Computed properties of PbMgSSe (Amm2)

This crystal was modelled from PbSnSSe (Amm2; itself made from PbS by substitution) by replacing Sn by Mg.

rev-vdW-DF2: plane-wave DFT (VASP), gave the structure

Computing times, on virtual CPUs of a shared server
Method | k-points | One run
rev-vdW-DF2 (VASP) | 8×9×9 | 2.2 min on 6 CPUs
One run is the wall time to compute the 4-atom cell from scratch, at fixed geometry with those k-points, plus any analysis of its bands, orbitals and charges, which differs between methods.

A machine-learned potential finds that this structure, once disturbed, distorts and gains at least 143 meV per atom. Spin-orbit coupling is left out of the properties listed below, though the crystal holds Pb. The formation energy's elemental references include the S8 molecule.

Band gap (eV): rev-vdW-DF2 gives 0.31
Formation energy (eV/atom): rev-vdW-DF2 gives −0.751
Volume per atom (Å³): rev-vdW-DF2 gives 24.84

In rev-vdW-DF2 the gap is indirect; the valence edge is mainly Se p and Pb s. Local-orbital LDA in the program CP2K disagrees on the band gap, giving 0.00 eV.

The crystal is orthorhombic (Amm2). Its primitive cell in extended XYZ format, in Å:
4
Lattice="-4.1912 0 0 0 -5.9126 -2.0048 0 -5.9126 2.0048" pbc="T T T"
S 0 -7.457 0
Se -2.096 -4.229 0
Mg -2.096 -1.68 0
Pb 0 -10.284 0

Mg has 4 S at 2.90 and 1 Se at 2.55 Å; Pb has 1 S at 2.83 and 4 Se at 2.90 Å.